Relaxed structures: Ta2O5

Films of Ta2O5 with (010) faces were cut to different thicknesses. Each has the bulk's composition, and bare surfaces. The in-plane lattice was held at the bulk's, and all atoms relaxed.

The (010) surface of Ta2O5 (Pmmn), 6.5 Å film, relaxed in r2SCAN (VASP):
7
Lattice="3.8736 0 0 0 3.8442 0 0 0 17.8201" pbc="T T F"
O 3.855 0 6.64
O 1.918 1.922 6.691
Ta 3.855 1.922 7.029
O 3.855 1.922 8.91
Ta 3.855 1.922 10.791
O 1.918 1.922 11.129
O 3.855 0 11.18

The (010) surface of Ta2O5 (Pmmn), 13.0 Å film, relaxed in r2SCAN (VASP):
14
Lattice="3.8736 0 0 0 3.8442 0 0 0 24.3275" pbc="T T F"
O 3.87 0 6.656
O 1.932 1.922 6.664
Ta 3.863 1.922 7.021
O 3.862 1.922 8.903
O 1.913 1.922 10.84
Ta 3.797 1.922 10.804
O 3.867 0 11.328
O 0.007 1.922 12.999
Ta 0.076 0 13.523
O 1.961 0 13.488
O 0.011 0 15.425
Ta 0.01 0 17.306
O 1.942 0 17.664
O 0.004 1.922 17.672

The (010) surface of Ta2O5 (Pmmn), 19.5 Å film, relaxed in r2SCAN (VASP):
21
Lattice="3.8736 0 0 0 3.8442 0 0 0 30.8349" pbc="T T F"
O 3.865 0 6.651
O 1.927 1.922 6.659
Ta 3.859 1.922 7.016
O 3.858 1.922 8.897
O 1.908 1.922 10.838
Ta 3.793 1.922 10.798
O 3.863 0 11.317
O 0.003 1.922 12.999
Ta 0.074 0 13.515
O 1.958 0 13.473
O 0.011 0 15.417
Ta 0.074 0 17.32
O 1.958 0 17.362
O 0.003 1.922 17.836
O 3.863 0 19.518
O 1.908 1.922 19.997
Ta 3.793 1.922 20.037
O 3.858 1.922 21.938
Ta 3.859 1.922 23.819
O 3.865 0 24.184
O 1.927 1.922 24.176
